Relaxed structures from a DFT study of Cu on As's site in As2Se3 (C2/m)

They can include metastable forms and reference structures, such as a clean host or a free molecule. Learned potentials proposed many of the starting structures, and made any amorphous part.

A periodic cell (As39CuSe60, charge +4), relaxed in r2SCAN+rVV10:
100
Lattice="-13.6814 0 -0.0324 -6.0329 9.333 -9.487 -6.0329 -9.333 -9.487" pbc="T T T"
Se -13.892 -0.017 -18.495
As -16.283 -0.016 -17.611
Se -18.717 -0.019 -16.252
Se -11.818 -1.913 -16.245
Se -11.816 1.88 -16.238
Se -15.502 -1.917 -15.8
Se -22.292 -0.023 -15.808
Se -15.488 1.86 -15.794
As -17.748 -1.889 -14.874
As -10.848 -0.02 -14.884
As -17.734 1.858 -14.867
As -10.9 -3.723 -14.816
As -10.894 3.708 -14.819
As -21.213 2.202 -13.98
As -21.234 -2.247 -13.949
As -14.126 -3.765 -13.627
As -14.117 -0.029 -13.6
As -14.111 3.712 -13.639
Se -9.588 -1.992 -12.663
Se -9.558 1.955 -12.678
Se -16.329 3.71 -12.674
Se -16.341 -3.747 -12.648
Se -16.349 -0.026 -12.624
Se -9.496 -5.643 -12.483
Se -9.487 5.609 -12.5
Se -20.013 -3.866 -12.382
Se -19.991 3.799 -12.418
Se -13.117 -5.622 -12.252
Se -13.116 5.578 -12.261
Se -13.122 -1.885 -12.236
Se -13.116 1.826 -12.236
Cu -9.374 -0.011 -11.42
As -15.524 -5.624 -10.857
As -8.777 3.806 -10.858
As -15.509 5.587 -10.875
As -8.764 -3.842 -10.827
As -15.509 -1.893 -10.85
As -15.489 1.836 -10.844
As -8.69 -7.527 -10.644
As -8.69 7.497 -10.65
Se -7.336 -0.022 -10.256
Se -17.885 -5.639 -9.854
Se -11.073 3.684 -9.86
Se -17.881 5.59 -9.869
Se -11.048 -7.493 -9.771
Se -11.075 -3.742 -9.825
Se -17.871 -1.931 -9.838
Se -11.109 -0.021 -9.797
Se -17.859 1.909 -9.832
Se -11.046 7.447 -9.776
Se -14.639 -7.499 -9.227
Se -14.655 -3.764 -9.223
Se -14.651 -0.014 -9.167
Se -14.641 3.733 -9.25
Se -14.638 7.455 -9.23
Se -7.85 -5.576 -9.094
Se -7.858 5.549 -9.095
Se -7.702 -1.923 -8.913
Se -7.705 1.882 -8.926
As -17.015 -3.705 -8.352
As -17.006 3.686 -8.373
As -16.993 -7.525 -8.266
As -10.271 1.796 -8.273
As -16.99 7.483 -8.281
As -10.275 -1.83 -8.243
As -10.193 -5.622 -8.131
As -16.917 -0.011 -8.127
As -10.182 5.593 -8.137
Se -12.6 -1.889 -6.813
Se -12.615 1.882 -6.839
Se -12.681 5.586 -6.76
Se -12.658 -5.609 -6.745
Se -5.766 -3.774 -6.72
Se -5.807 -0.002 -6.684
Se -5.756 3.766 -6.745
Se -16.228 -1.866 -6.357
Se -9.409 -3.732 -6.306
Se -9.472 -0.024 -6.324
Se -16.224 1.814 -6.343
Se -9.428 3.693 -6.292
Se -16.17 -5.561 -6.152
Se -16.166 5.535 -6.121
As -11.621 -3.739 -5.358
As -4.772 -1.865 -5.386
As -11.675 0 -5.404
As -4.771 1.867 -5.395
As -11.663 3.716 -5.392
As -8.085 -1.898 -4.158
As -14.874 -3.586 -4.054
As -8.09 1.862 -4.147
As -14.837 -0.026 -4.007
As -14.892 3.532 -4.034
Se -10.302 -1.881 -3.207
Se -10.304 1.848 -3.188
Se -3.407 -0.015 -3.042
Se -7.1 -0.02 -2.725
Se -13.852 -1.84 -2.619
Se -13.856 1.786 -2.615
As -9.394 -0.015 -1.364
Se -11.852 -0.022 -0.273

A periodic cell (As39CuSe60, charge +3, atomic moments summing to 0.7 μB), relaxed in r2SCAN+rVV10:
100
Lattice="-13.6814 0 -0.0324 -6.0329 9.333 -9.487 -6.0329 -9.333 -9.487" pbc="T T T"
Se -13.889 0.003 -18.525
As -16.273 0.005 -17.609
Se -18.716 0 -16.256
Se -11.865 -1.906 -16.234
Se -11.862 1.91 -16.231
Se -22.341 -0.004 -15.86
Se -15.489 -1.883 -15.783
Se -15.493 1.886 -15.779
As -17.735 -1.871 -14.876
As -10.887 0.002 -14.893
As -17.743 1.882 -14.877
As -10.919 -3.715 -14.823
As -10.916 3.728 -14.822
As -21.255 -2.22 -13.983
As -21.242 2.214 -13.989
As -14.136 -3.761 -13.642
As -14.143 -0.006 -13.622
As -14.127 3.752 -13.646
Se -16.349 -3.733 -12.664
Se -9.614 -1.977 -12.71
Se -16.366 0.001 -12.65
Se -9.595 1.967 -12.706
Se -16.34 3.734 -12.668
Se -9.508 -5.632 -12.523
Se -20.024 -3.819 -12.451
Se -20.008 3.801 -12.471
Se -9.506 5.638 -12.529
Se -13.119 -5.606 -12.254
Se -13.118 5.603 -12.259
Se -13.147 -1.861 -12.238
Se -13.141 1.855 -12.242
Cu -9.413 -0.011 -11.453
As -15.549 -5.611 -10.862
As -8.781 -3.837 -10.863
As -15.5 -1.869 -10.864
As -15.487 1.863 -10.86
As -8.783 3.836 -10.872
As -15.546 5.604 -10.868
As -8.71 -7.516 -10.675
As -8.709 7.513 -10.679
Se -7.374 0.002 -10.288
Se -17.901 -5.597 -9.885
Se -17.901 5.587 -9.893
Se -11.052 -7.469 -9.765
Se -11.067 -3.726 -9.833
Se -17.888 -1.898 -9.833
Se -11.103 0.004 -9.79
Se -17.881 1.9 -9.835
Se -11.06 3.722 -9.842
Se -11.05 7.464 -9.762
Se -14.683 -7.468 -9.201
Se -14.674 -3.728 -9.235
Se -14.664 0.001 -9.185
Se -14.664 3.733 -9.241
Se -14.683 7.472 -9.2
Se -7.853 -5.561 -9.127
Se -7.855 5.57 -9.127
Se -7.71 -1.897 -8.928
Se -7.713 1.904 -8.937
As -17.027 3.682 -8.364
As -17.027 -7.496 -8.278
As -17.026 -3.676 -8.348
As -10.248 1.8 -8.252
As -17.024 7.498 -8.277
As -10.248 -1.791 -8.247
As -16.947 0.005 -8.173
As -10.179 -5.581 -8.142
As -10.175 5.593 -8.139
Se -12.662 -5.585 -6.776
Se -12.636 -1.869 -6.818
Se -12.639 1.886 -6.819
Se -5.777 3.774 -6.76
Se -12.665 5.594 -6.767
Se -5.784 -3.76 -6.742
Se -5.825 0.004 -6.714
Se -16.252 -1.851 -6.359
Se -16.253 1.846 -6.358
Se -9.415 -3.714 -6.29
Se -9.49 -0.004 -6.318
Se -9.413 3.718 -6.274
Se -16.197 -5.56 -6.177
Se -16.195 5.563 -6.168
As -11.655 -3.718 -5.396
As -4.798 -1.853 -5.402
As -11.711 0.01 -5.415
As -4.797 1.874 -5.409
As -11.659 3.728 -5.393
As -14.909 -3.569 -4.098
As -8.072 -1.869 -4.126
As -8.076 1.866 -4.122
As -14.914 3.559 -4.086
As -14.872 -0.003 -4.044
Se -10.304 -1.857 -3.189
Se -10.305 1.86 -3.185
Se -3.436 0.007 -3.08
Se -13.873 -1.826 -2.672
Se -7.091 -0.003 -2.703
Se -13.875 1.818 -2.663
As -9.438 -0.003 -1.366
Se -11.867 -0.002 -0.305

A periodic cell (As39CuSe60, charge -2), relaxed in r2SCAN+rVV10:
100
Lattice="-13.6814 0 -0.0324 -6.0329 9.333 -9.487 -6.0329 -9.333 -9.487" pbc="T T T"
Se -13.893 0.003 -18.648
As -16.227 0.006 -17.683
Se -18.676 0.002 -16.222
Se -11.778 -1.876 -16.105
Se -11.779 1.875 -16.105
Se -22.237 0 -15.854
Se -15.432 -1.861 -15.829
Se -15.435 1.867 -15.832
As -17.653 -1.868 -14.867
As -17.656 1.872 -14.871
As -10.756 0 -14.766
As -10.666 -3.605 -14.624
As -10.668 3.603 -14.625
As -20.97 -1.874 -13.71
As -20.97 1.872 -13.712
As -14.12 -3.742 -13.619
As -14.09 0 -13.584
As -14.115 3.738 -13.613
Se -9.542 -1.895 -12.842
Se -9.539 1.895 -12.841
Se -9.495 -5.642 -12.695
Se -16.346 -3.724 -12.67
Se -16.345 0.002 -12.697
Se -16.343 3.724 -12.667
Se -9.493 5.641 -12.692
Se -19.944 -3.712 -12.293
Se -19.941 3.711 -12.296
Se -13.116 -5.597 -12.247
Se -13.099 -1.864 -12.225
Se -20.241 -0.002 -12.189
Se -13.096 1.863 -12.224
Se -13.112 5.593 -12.243
As -8.744 -7.47 -10.81
As -15.581 -5.567 -10.765
As -15.588 -1.883 -10.774
As -15.587 1.879 -10.773
As -15.579 5.561 -10.765
As -8.743 7.464 -10.809
As -8.666 -3.716 -10.717
As -8.664 3.715 -10.717
Cu -8.229 0.001 -10.431
Se -17.925 -1.876 -9.851
Se -10.847 0.003 -9.898
Se -17.926 1.873 -9.852
Se -11.072 -7.456 -9.816
Se -17.93 -5.604 -9.82
Se -11.05 -3.714 -9.826
Se -11.048 3.717 -9.824
Se -17.929 5.601 -9.82
Se -11.07 7.454 -9.814
Se -14.707 -7.467 -9.183
Se -7.847 -5.587 -9.186
Se -14.714 -3.732 -9.172
Se -14.713 3.73 -9.17
Se -7.845 5.588 -9.185
Se -14.706 7.467 -9.182
Se -7.819 -1.965 -9.125
Se -14.716 0 -9.147
Se -7.817 1.964 -9.124
As -10.172 -1.792 -8.276
As -10.173 1.795 -8.277
As -17.053 -7.46 -8.177
As -10.202 -5.56 -8.169
As -17.065 0.001 -8.194
As -10.2 5.569 -8.166
As -17.053 7.462 -8.178
As -17.14 -3.722 -8.141
As -17.139 3.726 -8.139
Se -12.627 -5.593 -6.772
Se -12.66 -1.857 -6.751
Se -5.857 0 -6.8
Se -12.622 5.596 -6.769
Se -5.781 -3.721 -6.739
Se -12.658 1.86 -6.748
Se -5.781 3.72 -6.74
Se -16.297 -1.848 -6.355
Se -16.296 1.846 -6.354
Se -16.199 -5.579 -6.336
Se -9.411 -3.739 -6.291
Se -9.381 -0.001 -6.343
Se -9.406 3.74 -6.285
Se -16.197 5.579 -6.338
As -11.644 -3.705 -5.387
As -4.89 -1.881 -5.42
As -11.626 0.002 -5.41
As -4.889 1.881 -5.418
As -11.637 3.708 -5.38
As -14.909 -3.728 -4.138
As -8.099 -1.876 -4.128
As -14.915 -0.001 -4.118
As -8.102 1.872 -4.13
As -14.91 3.727 -4.139
Se -10.327 -1.868 -3.202
Se -3.462 -0.002 -3.155
Se -10.33 1.864 -3.204
Se -13.913 1.861 -2.75
Se -13.911 -1.863 -2.75
Se -7.105 -0.002 -2.745
As -9.551 -0.004 -1.331
Se -11.885 -0.001 -0.315

A periodic cell (As39CuSe60), relaxed in r2SCAN+rVV10:
100
Lattice="-13.6814 0 -0.0324 -6.0329 9.333 -9.487 -6.0329 -9.333 -9.487" pbc="T T T"
Se -13.892 0.018 -18.65
As -16.218 0.017 -17.68
Se -11.844 1.878 -16.263
Se -11.803 -1.87 -16.163
Se -18.688 0.013 -16.216
Se -15.431 -1.844 -15.797
Se -22.269 0.015 -15.84
Se -15.43 1.889 -15.837
As -17.665 -1.865 -14.87
As -17.661 1.896 -14.891
As -10.872 3.718 -14.882
As -10.817 0 -14.847
As -10.742 -3.699 -14.743
As -21.055 -1.918 -13.758
As -14.106 -3.737 -13.624
As -14.108 0.006 -13.595
As -20.923 1.884 -13.608
As -14.086 3.736 -13.589
Se -9.592 -1.906 -12.843
Se -9.514 -5.639 -12.701
Se -16.331 -3.73 -12.672
Se -16.343 0 -12.658
Se -16.318 3.722 -12.66
Se -9.456 5.558 -12.638
Se -9.403 1.744 -12.517
Se -13.088 -5.597 -12.257
Se -20.003 -3.722 -12.313
Se -13.1 -1.855 -12.236
Se -13.084 1.853 -12.218
Se -19.875 3.718 -12.241
Se -13.076 5.582 -12.217
Se -20.243 -0.033 -12.117
As -8.77 -3.712 -10.869
As -8.724 -7.477 -10.804
As -15.545 -5.611 -10.824
As -15.538 -1.868 -10.812
Cu -8.629 0.069 -10.847
As -15.525 1.865 -10.787
As -15.542 5.572 -10.784
As -8.72 7.437 -10.809
As -8.584 3.711 -10.655
Se -10.832 0.021 -9.899
Se -11.052 -7.458 -9.823
Se -17.884 -5.595 -9.847
Se -11.089 -3.705 -9.84
Se -17.888 -1.897 -9.821
Se -17.877 1.839 -9.809
Se -10.969 3.717 -9.795
Se -17.885 5.581 -9.815
Se -11.048 7.448 -9.811
Se -7.913 -1.751 -9.353
Se -14.681 -7.466 -9.184
Se -7.856 -5.504 -9.228
Se -14.678 -3.734 -9.179
Se -14.66 -0.011 -9.171
Se -14.665 3.719 -9.175
Se -14.678 7.462 -9.167
Se -7.753 1.937 -9.07
Se -7.812 5.635 -9.131
As -10.179 -1.816 -8.264
As -17.027 -7.466 -8.213
As -10.182 -5.551 -8.198
As -17.008 -3.729 -8.218
As -17.002 -0.01 -8.174
As -10.056 1.866 -8.168
As -17.051 3.711 -8.179
As -10.175 5.603 -8.172
As -17.018 7.468 -8.193
Se -12.635 -5.578 -6.77
Se -12.642 -1.85 -6.756
Se -5.786 -0.042 -6.758
Se -12.623 1.856 -6.756
Se -12.623 5.596 -6.766
Se -5.806 -3.728 -6.748
Se -5.758 3.722 -6.74
Se -16.262 -5.624 -6.277
Se -9.379 -3.735 -6.332
Se -16.224 -1.896 -6.32
Se -9.361 -0.019 -6.321
Se -16.244 1.839 -6.338
Se -9.388 3.739 -6.28
Se -16.191 5.58 -6.321
As -11.614 -3.706 -5.405
As -4.784 -1.891 -5.362
As -11.613 0.002 -5.402
As -4.821 1.867 -5.393
As -11.638 3.716 -5.383
As -14.912 3.701 -4.157
As -14.877 -3.746 -4.109
As -8.05 -1.884 -4.103
As -14.886 -0.016 -4.121
As -8.057 1.856 -4.128
Se -10.285 -1.881 -3.185
Se -3.444 -0.007 -3.163
Se -10.291 1.86 -3.187
Se -13.898 1.856 -2.76
Se -13.886 -1.876 -2.744
Se -7.055 -0.008 -2.74
As -9.504 -0.017 -1.323
Se -11.853 -0.01 -0.334

A periodic cell (As39CuSe60, charge +2), relaxed in r2SCAN+rVV10:
100
Lattice="-13.6814 0 -0.0324 -6.0329 9.333 -9.487 -6.0329 -9.333 -9.487" pbc="T T T"
Se -13.893 0.001 -18.539
As -16.267 0.003 -17.621
Se -18.715 0.001 -16.257
Se -11.859 -1.903 -16.226
Se -11.857 1.906 -16.227
Se -22.328 -0.002 -15.87
Se -15.485 -1.874 -15.78
Se -15.485 1.874 -15.782
As -17.736 -1.878 -14.875
As -10.872 0 -14.879
As -17.735 1.879 -14.879
As -10.917 -3.721 -14.824
As -10.913 3.722 -14.825
As -21.246 -2.218 -14.001
As -21.239 2.219 -14.002
As -14.158 -3.761 -13.689
As -14.149 3.755 -13.681
As -14.14 -0.001 -13.63
Se -9.623 -1.973 -12.756
Se -9.614 1.97 -12.753
Se -16.359 -3.725 -12.668
Se -16.373 0 -12.651
Se -16.354 3.727 -12.672
Se -9.512 -5.637 -12.553
Se -9.508 5.633 -12.553
Se -20.003 -3.809 -12.476
Se -19.999 3.809 -12.482
Se -13.126 -5.605 -12.303
Se -13.143 -1.858 -12.259
Se -13.142 1.859 -12.255
Se -13.122 5.602 -12.296
Cu -9.394 -0.006 -11.5
As -15.548 -5.606 -10.878
As -8.786 -3.833 -10.882
As -15.493 -1.869 -10.879
As -15.491 1.864 -10.872
As -8.785 3.827 -10.883
As -15.549 5.596 -10.881
As -8.716 -7.512 -10.698
As -8.711 7.506 -10.696
Se -7.368 -0.006 -10.313
Se -17.9 -5.591 -9.901
Se -11.053 -3.73 -9.851
Se -17.883 -1.902 -9.862
Se -17.885 1.902 -9.862
Se -11.049 3.729 -9.855
Se -17.901 5.587 -9.905
Se -11.056 -7.467 -9.773
Se -11.056 0.003 -9.795
Se -11.052 7.462 -9.771
Se -14.687 -7.476 -9.22
Se -14.671 -3.732 -9.245
Se -14.667 0.003 -9.183
Se -14.671 3.733 -9.246
Se -14.686 7.474 -9.218
Se -7.854 -5.563 -9.146
Se -7.851 5.565 -9.141
Se -7.71 -1.9 -8.928
Se -7.71 1.892 -8.931
As -17.029 -3.667 -8.363
As -17.036 3.674 -8.369
As -17.032 -7.497 -8.291
As -17.026 7.501 -8.285
As -10.173 -5.578 -8.152
As -10.224 -1.788 -8.24
As -16.951 0.003 -8.184
As -10.225 1.788 -8.248
As -10.167 5.587 -8.15
Se -12.664 -5.584 -6.78
Se -5.782 -3.756 -6.756
Se -12.675 -1.878 -6.78
Se -12.674 1.885 -6.776
Se -5.782 3.754 -6.761
Se -12.661 5.585 -6.773
Se -5.831 -0.001 -6.723
Se -16.25 -1.844 -6.374
Se -16.25 1.845 -6.372
Se -9.397 -3.749 -6.264
Se -9.473 0 -6.323
Se -9.389 3.748 -6.253
Se -16.194 -5.549 -6.191
Se -16.196 5.547 -6.189
As -11.656 -3.72 -5.389
As -4.804 -1.862 -5.41
As -11.715 0.002 -5.413
As -4.803 1.862 -5.411
As -11.65 3.723 -5.382
As -8.095 -1.873 -4.171
As -8.1 1.872 -4.175
As -14.911 -3.566 -4.114
As -14.878 0 -4.065
As -14.913 3.566 -4.112
Se -10.319 -1.863 -3.209
Se -10.321 1.86 -3.206
Se -3.445 -0.003 -3.104
Se -13.874 -1.82 -2.682
Se -7.113 -0.004 -2.735
Se -13.877 1.819 -2.682
As -9.441 -0.005 -1.389
Se -11.874 -0.002 -0.314

A periodic cell (As39CuSe60, charge -3, atomic moments summing to 0.6 μB), relaxed in r2SCAN+rVV10:
100
Lattice="-13.6814 0 -0.0324 -6.0329 9.333 -9.487 -6.0329 -9.333 -9.487" pbc="T T T"
Se -13.869 -0.014 -18.66
As -16.175 0.093 -17.579
Se -18.704 -0.02 -16.273
Se -11.751 -1.912 -16.113
Se -11.715 1.823 -16.05
Se -22.188 -0.022 -15.857
Se -15.423 1.877 -15.929
Se -15.406 -1.838 -15.815
As -17.622 -1.871 -14.859
As -18.094 1.858 -14.806
As -10.654 -3.649 -14.652
As -10.695 -0.059 -14.731
As -10.546 3.459 -14.456
As -20.714 1.876 -13.792
As -20.928 -1.907 -13.744
As -14.126 -3.753 -13.647
As -14.104 -0.002 -13.591
As -14.12 3.736 -13.626
Se -9.482 -1.909 -12.85
Se -9.553 1.84 -12.825
Se -9.474 -5.657 -12.703
Se -16.348 -3.711 -12.69
Se -16.352 0.012 -12.688
Se -16.343 3.701 -12.665
Se -9.484 5.629 -12.719
Se -13.135 -5.61 -12.282
Se -19.895 -3.731 -12.322
Se -13.092 -1.848 -12.254
Se -19.911 3.719 -12.307
Se -13.108 5.577 -12.267
Se -20.146 -0.016 -12.24
Se -13.111 1.862 -12.218
As -8.733 -7.481 -10.799
As -15.573 -1.907 -10.775
As -15.579 1.859 -10.813
As -8.664 3.696 -10.776
As -15.582 5.55 -10.795
As -8.742 7.465 -10.786
As -15.564 -5.559 -10.727
As -8.686 -3.733 -10.725
Cu -8.151 0.009 -10.51
Se -11.038 -3.666 -9.901
Se -10.879 0.039 -9.902
Se -17.917 1.861 -9.857
Se -11.046 -7.472 -9.806
Se -17.937 -5.604 -9.772
Se -17.914 -1.902 -9.843
Se -11.041 3.707 -9.818
Se -17.916 5.601 -9.837
Se -11.062 7.394 -9.834
Se -14.696 -7.464 -9.197
Se -7.838 -5.593 -9.176
Se -14.673 -3.745 -9.211
Se -7.841 -1.948 -9.177
Se -7.802 1.955 -9.175
Se -14.707 3.729 -9.189
Se -7.835 5.574 -9.228
Se -14.696 7.463 -9.207
Se -14.704 -0.014 -9.148
As -10.204 -1.809 -8.367
As -10.145 1.788 -8.272
As -17.038 0.001 -8.193
As -17.109 3.713 -8.171
As -10.217 5.594 -8.235
As -17.032 7.457 -8.183
As -17.063 -7.47 -8.116
As -10.144 -5.664 -8.069
As -17.206 -3.728 -8.116
Se -12.68 -5.594 -6.799
Se -5.767 -3.66 -6.795
Se -5.846 0.034 -6.8
Se -12.583 5.602 -6.767
Se -12.651 -1.878 -6.733
Se -12.619 1.861 -6.734
Se -5.772 3.728 -6.732
Se -16.279 1.85 -6.383
Se -16.174 5.562 -6.357
Se -16.16 -5.619 -6.304
Se -9.399 -3.77 -6.293
Se -16.295 -1.842 -6.337
Se -9.36 -0.02 -6.333
Se -9.357 3.738 -6.249
As -11.631 -3.716 -5.383
As -4.903 -1.876 -5.435
As -11.59 -0.005 -5.391
As -4.87 1.881 -5.418
As -11.587 3.702 -5.359
As -14.915 -3.72 -4.174
As -8.155 1.873 -4.194
As -8.096 -1.874 -4.148
As -14.912 -0.008 -4.122
As -14.878 3.714 -4.137
Se -10.332 -1.885 -3.227
Se -3.458 0.001 -3.151
Se -10.363 1.854 -3.221
Se -13.897 -1.867 -2.775
Se -7.118 -0.009 -2.777
Se -13.884 1.85 -2.757
As -9.551 0.007 -1.331
Se -11.881 -0.002 -0.296

A periodic cell (As39CuSe60, charge -1, atomic moments summing to 0.8 μB), relaxed in r2SCAN+rVV10:
100
Lattice="-13.6814 0 -0.0324 -6.0329 9.333 -9.487 -6.0329 -9.333 -9.487" pbc="T T T"
Se -13.879 0.004 -18.657
As -16.21 0.006 -17.692
Se -11.778 -1.874 -16.155
Se -18.675 0.002 -16.241
Se -11.783 1.875 -16.157
Se -22.231 0.001 -15.851
Se -15.423 -1.861 -15.84
Se -15.425 1.866 -15.841
As -17.652 -1.872 -14.892
As -17.654 1.876 -14.895
As -10.749 0.001 -14.783
As -10.735 3.685 -14.754
As -10.728 -3.686 -14.748
As -20.975 -1.878 -13.69
As -20.972 1.877 -13.688
As -14.097 -3.737 -13.623
As -14.083 0.001 -13.595
As -14.093 3.735 -13.619
Se -9.513 -1.872 -12.773
Se -9.508 1.873 -12.77
Se -9.482 -5.632 -12.703
Se -16.325 -3.721 -12.679
Se -16.329 0.002 -12.68
Se -16.321 3.723 -12.676
Se -9.478 5.631 -12.698
Se -13.09 -5.591 -12.252
Se -19.938 -3.724 -12.289
Se -19.935 3.724 -12.288
Se -13.083 -1.857 -12.231
Se -20.199 -0.001 -12.153
Se -13.081 1.857 -12.228
Se -13.089 5.589 -12.248
As -8.719 -7.466 -10.82
As -15.554 -5.588 -10.801
As -8.671 -3.717 -10.774
As -15.548 -1.871 -10.804
Cu -8.552 -0.001 -10.758
As -15.546 1.868 -10.802
As -8.67 3.715 -10.772
As -15.552 5.583 -10.798
As -8.72 7.46 -10.818
Se -10.841 0.002 -9.881
Se -11.048 -7.453 -9.833
Se -17.894 -5.598 -9.836
Se -11.036 -3.705 -9.83
Se -17.891 -1.87 -9.845
Se -17.889 1.871 -9.845
Se -11.033 3.707 -9.83
Se -17.893 5.596 -9.833
Se -11.047 7.453 -9.832
Se -14.685 -7.467 -9.193
Se -7.83 -5.577 -9.2
Se -14.684 -3.734 -9.185
Se -7.822 -1.893 -9.238
Se -14.672 0 -9.172
Se -7.82 1.89 -9.236
Se -14.681 3.733 -9.185
Se -7.828 5.578 -9.198
Se -14.682 7.47 -9.192
As -10.122 -1.829 -8.252
As -10.121 1.831 -8.254
As -17.033 -7.462 -8.194
As -10.176 -5.569 -8.196
As -17.056 -3.72 -8.19
As -17.017 0.002 -8.198
As -17.054 3.724 -8.188
As -10.173 5.577 -8.193
As -17.032 7.467 -8.193
Se -12.619 -5.591 -6.783
Se -12.62 -1.855 -6.769
Se -5.806 0 -6.792
Se -12.618 1.858 -6.766
Se -12.612 5.594 -6.781
Se -5.774 -3.731 -6.739
Se -5.77 3.73 -6.736
Se -16.248 -1.86 -6.36
Se -16.246 1.857 -6.358
Se -16.195 -5.592 -6.336
Se -9.375 -3.749 -6.31
Se -9.343 0 -6.339
Se -9.372 3.751 -6.305
Se -16.191 5.594 -6.334
As -11.613 -3.711 -5.404
As -4.824 -1.876 -5.406
As -11.592 0.001 -5.418
As -4.82 1.875 -5.402
As -11.608 3.713 -5.397
As -14.892 3.722 -4.152
As -14.888 -3.724 -4.149
As -8.067 -1.873 -4.137
As -14.886 -0.001 -4.132
As -8.07 1.871 -4.139
Se -10.297 -1.872 -3.208
Se -3.439 -0.003 -3.171
Se -10.3 1.871 -3.21
Se -13.886 -1.865 -2.763
Se -7.073 -0.001 -2.756
Se -13.888 1.861 -2.765
As -9.519 -0.005 -1.329
Se -11.863 -0.002 -0.328

A periodic cell (As19CuSe30), relaxed in r2SCAN+rVV10:
50
Lattice="-0.8078 0 9.4708 6.8407 -9.333 0.0162 6.8407 9.333 0.0162" pbc="T T T"
Se 4.956 -1.703 0.19
Se 4.955 1.697 0.184
Se 5.046 -5.583 0.331
Se 11.85 -0.001 0.323
Se 5.048 5.577 0.326
As 2.605 -1.776 1.238
As 2.608 1.774 1.24
As 9.591 -3.772 1.341
As 9.527 0 1.271
As 9.589 3.767 1.34
Se 7.054 -7.429 2.7
Se 7.071 -3.735 2.735
Se 7.065 3.73 2.729
Se 7.052 7.425 2.695
Se 7.093 -0.004 2.753
Se 3.445 -3.721 3.219
Se 10.29 -1.888 3.208
Se 3.377 -0.007 3.203
Se 10.287 1.888 3.207
Se 3.453 3.714 3.228
As 1.131 -0.004 4.022
As 8.068 -5.607 4.098
As 8.063 -1.882 4.098
As 8.057 1.877 4.094
As 8.06 5.6 4.091
As 4.781 -5.579 5.386
As 4.937 -1.82 5.443
As 11.69 0 5.435
As 4.943 1.812 5.441
As 4.774 5.577 5.379
Se 9.412 -3.763 6.329
Se 9.461 0 6.299
Se 9.417 3.761 6.331
Se 2.693 1.674 6.448
Se 2.69 -1.684 6.454
Se 5.982 -0.005 6.728
Se 5.796 -7.441 6.759
Se 5.814 -3.719 6.778
Se 5.813 3.717 6.771
Se 5.795 7.439 6.752
Cu 3.227 -0.004 8.131
As 3.355 -3.673 8.184
As 10.201 -1.881 8.185
As 10.199 1.876 8.188
As 3.355 3.667 8.179
Se 7.862 -5.644 9.159
Se 7.874 -1.891 9.204
Se 7.87 1.882 9.199
Se 7.86 5.637 9.156
Se 0.829 -0.001 9.274

A periodic cell (As39CuSe60), relaxed in r2SCAN+rVV10:
100
Lattice="-13.6814 0 -0.0324 -6.0329 9.333 -9.487 -6.0329 -9.333 -9.487" pbc="T T T"
Se -13.869 0.003 -18.674
As -16.214 0.004 -17.708
Se -11.838 -1.861 -16.264
Se -18.671 0.003 -16.291
Se -11.843 1.859 -16.267
Se -15.438 -1.876 -15.839
Se -22.285 0.001 -15.849
Se -15.437 1.87 -15.84
As -10.841 -3.723 -14.877
As -17.672 -1.856 -14.911
As -10.842 0.004 -14.902
As -17.667 1.869 -14.91
As -10.851 3.732 -14.885
As -14.118 -3.742 -13.62
As -20.823 -1.837 -13.587
As -14.078 -0.005 -13.585
As -20.823 1.82 -13.58
As -14.116 3.734 -13.624
Se -9.463 -5.562 -12.673
Se -16.333 -3.718 -12.657
Se -16.32 -0.002 -12.69
Se -16.335 3.727 -12.667
Se -9.466 5.561 -12.664
Se -9.347 -1.689 -12.519
Se -9.359 1.695 -12.504
Se -19.766 -0.007 -12.286
Se -13.094 -5.602 -12.247
Se -19.886 -3.716 -12.213
Se -13.093 -1.875 -12.222
Se -13.097 1.871 -12.223
Se -19.88 3.702 -12.215
Se -13.095 5.593 -12.245
As -8.699 -7.443 -10.787
As -15.548 -5.603 -10.814
As -8.689 -3.658 -10.773
As -15.551 -1.866 -10.814
Cu -8.794 0.002 -10.837
As -15.553 1.86 -10.819
As -8.685 3.655 -10.767
As -15.552 5.597 -10.818
As -8.703 7.429 -10.785
Se -11.047 -3.704 -9.85
Se -11.036 -7.451 -9.827
Se -17.882 -5.591 -9.827
Se -17.905 -1.874 -9.814
Se -17.906 1.872 -9.812
Se -11.04 3.699 -9.849
Se -17.883 5.587 -9.825
Se -11.037 7.44 -9.822
Se -11.247 0.003 -9.742
Se -7.926 -1.682 -9.291
Se -7.92 1.691 -9.288
Se -14.679 -7.463 -9.186
Se -14.685 -3.723 -9.184
Se -14.713 0.005 -9.162
Se -14.687 3.726 -9.197
Se -14.677 7.465 -9.188
Se -7.83 -5.569 -9.145
Se -7.83 5.579 -9.134
As -10.283 -1.775 -8.26
As -10.274 1.782 -8.257
As -17.014 -7.468 -8.214
As -10.157 -5.561 -8.178
As -17.011 -3.723 -8.197
As -17.025 0.005 -8.193
As -17.015 3.729 -8.2
As -10.158 5.57 -8.171
As -17.01 7.474 -8.207
Se -12.637 -5.588 -6.774
Se -12.655 -1.881 -6.771
Se -12.652 1.888 -6.773
Se -12.637 5.599 -6.78
Se -5.811 -3.719 -6.74
Se -5.819 0.002 -6.678
Se -5.803 3.723 -6.727
Se -16.266 -5.619 -6.321
Se -9.393 -3.736 -6.319
Se -16.243 -1.869 -6.335
Se -9.437 -0.005 -6.347
Se -16.235 1.863 -6.339
Se -9.398 3.733 -6.307
Se -16.26 5.616 -6.32
As -11.621 -3.734 -5.403
As -11.658 0.006 -5.415
As -11.627 3.746 -5.402
As -4.781 -1.861 -5.343
As -4.77 1.868 -5.338
As -14.878 -3.77 -4.112
As -8.064 -1.868 -4.113
As -14.885 -0.011 -4.103
As -8.065 1.861 -4.116
As -14.874 3.754 -4.114
Se -10.293 -1.854 -3.176
Se -3.439 -0.002 -3.157
Se -10.291 1.868 -3.173
Se -13.883 -1.89 -2.744
Se -7.058 -0.003 -2.732
Se -13.881 1.877 -2.747
As -9.509 -0.005 -1.331
Se -11.851 -0.005 -0.349
